Relaxed structures: Ti2W

Biaxial strain was applied to Ti2W in the (001) plane. Positive strain is tensile. The atoms and the rest of the lattice relaxed, so that the only stress is the imposed one.

Ti2W (I4/mmm), relaxed in vdW-DF2 (VASP):
{"group": "I4/mmm", "cell": {"a": 3.287, "c": 9.681}, "sites": [["Ti", "4e", 0, 0, 0.3452], ["W", "2a", 0, 0, 0]]}

Ti2W (I4/mmm), relaxed in HISS (our DFT code):
{"group": "I4/mmm", "cell": {"a": 3.257, "c": 9.431}, "sites": [["Ti", "4e", 0, 0, 0.3508], ["W", "2a", 0, 0, 0]]}

Ti2W (I4/mmm), -3% biaxial strain in the (001) plane, relaxed in r2SCAN (our DFT code):
{"group": "I4/mmm", "cell": {"a": 3.126, "c": 9.918}, "sites": [["Ti", "4e", 0, 0, 0.3472], ["W", "2a", 0, 0, 0]]}

Ti2W (I4/mmm), -3% biaxial strain in the (001) plane, relaxed in PBEsol (our DFT code):
{"group": "I4/mmm", "cell": {"a": 3.095, "c": 9.804}, "sites": [["Ti", "4e", 0, 0, 0.3452], ["W", "2a", 0, 0, 0]]}

Ti2W (I4/mmm), -3% biaxial strain in the (001) plane, relaxed in vdW-DF2 (VASP):
{"group": "I4/mmm", "cell": {"a": 3.189, "c": 10.046}, "sites": [["Ti", "4e", 0, 0, 0.3448], ["W", "2a", 0, 0, 0]]}

Ti2W (I4/mmm), -3% biaxial strain in the (001) plane, relaxed in r2SCAN+SOC (our DFT code):
{"group": "I4/mmm", "cell": {"a": 3.123, "c": 9.914}, "sites": [["Ti", "4e", 0, 0, 0.3466], ["W", "2a", 0, 0, 0]]}

Ti2W (I4/mmm), -3% biaxial strain in the (001) plane, relaxed in HSE06 (our DFT code):
{"group": "I4/mmm", "cell": {"a": 3.133, "c": 9.955}, "sites": [["Ti", "4e", 0, 0, 0.3501], ["W", "2a", 0, 0, 0]]}

Ti2W (I4/mmm), -3% biaxial strain in the (001) plane, relaxed in HISS (our DFT code):
{"group": "I4/mmm", "cell": {"a": 3.159, "c": 9.848}, "sites": [["Ti", "4e", 0, 0, 0.3512], ["W", "2a", 0, 0, 0]]}

Ti2W (I4/mmm), -1.5% biaxial strain in the (001) plane, relaxed in r2SCAN (our DFT code):
{"group": "I4/mmm", "cell": {"a": 3.175, "c": 9.748}, "sites": [["Ti", "4e", 0, 0, 0.3475], ["W", "2a", 0, 0, 0]]}

Ti2W (I4/mmm), -1.5% biaxial strain in the (001) plane, relaxed in vdW-DF2 (VASP):
{"group": "I4/mmm", "cell": {"a": 3.238, "c": 9.866}, "sites": [["Ti", "4e", 0, 0, 0.3452], ["W", "2a", 0, 0, 0]]}

Ti2W (I4/mmm), -1.5% biaxial strain in the (001) plane, relaxed in r2SCAN+SOC (our DFT code):
{"group": "I4/mmm", "cell": {"a": 3.172, "c": 9.745}, "sites": [["Ti", "4e", 0, 0, 0.347], ["W", "2a", 0, 0, 0]]}

Ti2W (I4/mmm), -1.5% biaxial strain in the (001) plane, relaxed in HSE06 (our DFT code):
{"group": "I4/mmm", "cell": {"a": 3.182, "c": 9.767}, "sites": [["Ti", "4e", 0, 0, 0.3502], ["W", "2a", 0, 0, 0]]}

Ti2W (I4/mmm), -1.5% biaxial strain in the (001) plane, relaxed in HISS (our DFT code):
{"group": "I4/mmm", "cell": {"a": 3.208, "c": 9.659}, "sites": [["Ti", "4e", 0, 0, 0.3514], ["W", "2a", 0, 0, 0]]}

Ti2W (I4/mmm), +1.5% biaxial strain in the (001) plane, relaxed in r2SCAN (our DFT code) (doubtful):
{"group": "I4/mmm", "cell": {"a": 3.271, "c": 9.368}, "sites": [["Ti", "4e", 0, 0, 0.3468], ["W", "2a", 0, 0, 0]]}

Ti2W (I4/mmm), +1.5% biaxial strain in the (001) plane, relaxed in vdW-DF2 (VASP):
{"group": "I4/mmm", "cell": {"a": 3.337, "c": 9.472}, "sites": [["Ti", "4e", 0, 0, 0.3449], ["W", "2a", 0, 0, 0]]}

Ti2W (I4/mmm), +1.5% biaxial strain in the (001) plane, relaxed in r2SCAN+SOC (our DFT code):
{"group": "I4/mmm", "cell": {"a": 3.268, "c": 9.371}, "sites": [["Ti", "4e", 0, 0, 0.3465], ["W", "2a", 0, 0, 0]]}

Ti2W (I4/mmm), +1.5% biaxial strain in the (001) plane, relaxed in HSE06 (our DFT code):
{"group": "I4/mmm", "cell": {"a": 3.278, "c": 9.349}, "sites": [["Ti", "4e", 0, 0, 0.3496], ["W", "2a", 0, 0, 0]]}

Ti2W (I4/mmm), +1.5% biaxial strain in the (001) plane, relaxed in HISS (our DFT code):
{"group": "I4/mmm", "cell": {"a": 3.305, "c": 9.183}, "sites": [["Ti", "4e", 0, 0, 0.3481], ["W", "2a", 0, 0, 0]]}

Ti2W (I4/mmm), +3% biaxial strain in the (001) plane, relaxed in r2SCAN (our DFT code) (doubtful):
{"group": "I4/mmm", "cell": {"a": 3.32, "c": 9.126}, "sites": [["Ti", "4e", 0, 0, 0.3455], ["W", "2a", 0, 0, 0]]}

Ti2W (I4/mmm), +3% biaxial strain in the (001) plane, relaxed in PBEsol (our DFT code):
{"group": "I4/mmm", "cell": {"a": 3.286, "c": 9.063}, "sites": [["Ti", "4e", 0, 0, 0.3446], ["W", "2a", 0, 0, 0]]}

Ti2W (I4/mmm), +3% biaxial strain in the (001) plane, relaxed in vdW-DF2 (VASP):
{"group": "I4/mmm", "cell": {"a": 3.386, "c": 9.234}, "sites": [["Ti", "4e", 0, 0, 0.3437], ["W", "2a", 0, 0, 0]]}

Ti2W (I4/mmm), +3% biaxial strain in the (001) plane, relaxed in r2SCAN+SOC (our DFT code):
{"group": "I4/mmm", "cell": {"a": 3.317, "c": 9.129}, "sites": [["Ti", "4e", 0, 0, 0.3453], ["W", "2a", 0, 0, 0]]}

Ti2W (I4/mmm), +3% biaxial strain in the (001) plane, relaxed in HSE06 (our DFT code):
{"group": "I4/mmm", "cell": {"a": 3.327, "c": 9.111}, "sites": [["Ti", "4e", 0, 0, 0.3471], ["W", "2a", 0, 0, 0]]}

Ti2W (I4/mmm), +3% biaxial strain in the (001) plane, relaxed in HISS (our DFT code):
{"group": "I4/mmm", "cell": {"a": 3.354, "c": 8.964}, "sites": [["Ti", "4e", 0, 0, 0.345], ["W", "2a", 0, 0, 0]]}

Ti2W (I4/mmm), +3% biaxial strain in the (001) plane, other dimensions held, relaxed in r2SCAN (our DFT code):
{"group": "I4/mmm", "cell": {"a": 3.32, "c": 9.57}, "sites": [["Ti", "4e", 0, 0, 0.3495], ["W", "2a", 0, 0, 0]]}

Ti2W (I4/mmm), +3% biaxial strain in the (001) plane, other dimensions held, relaxed in PBEsol (our DFT code):
{"group": "I4/mmm", "cell": {"a": 3.286, "c": 9.468}, "sites": [["Ti", "4e", 0, 0, 0.3478], ["W", "2a", 0, 0, 0]]}

Ti2W (I4/mmm), +3% biaxial strain in the (001) plane, other dimensions held, relaxed in vdW-DF2 (VASP):
{"group": "I4/mmm", "cell": {"a": 3.386, "c": 9.681}, "sites": [["Ti", "4e", 0, 0, 0.3474], ["W", "2a", 0, 0, 0]]}

Ti2W (I4/mmm), +3% biaxial strain in the (001) plane, other dimensions held, relaxed in r2SCAN+SOC (our DFT code):
{"group": "I4/mmm", "cell": {"a": 3.317, "c": 9.57}, "sites": [["Ti", "4e", 0, 0, 0.3491], ["W", "2a", 0, 0, 0]]}

Ti2W (I4/mmm), +3% biaxial strain in the (001) plane, other dimensions held, relaxed in HSE06 (our DFT code):
{"group": "I4/mmm", "cell": {"a": 3.327, "c": 9.58}, "sites": [["Ti", "4e", 0, 0, 0.3526], ["W", "2a", 0, 0, 0]]}

Ti2W (I4/mmm), +3% biaxial strain in the (001) plane, other dimensions held, relaxed in HISS (our DFT code):
{"group": "I4/mmm", "cell": {"a": 3.354, "c": 9.431}, "sites": [["Ti", "4e", 0, 0, 0.3511], ["W", "2a", 0, 0, 0]]}
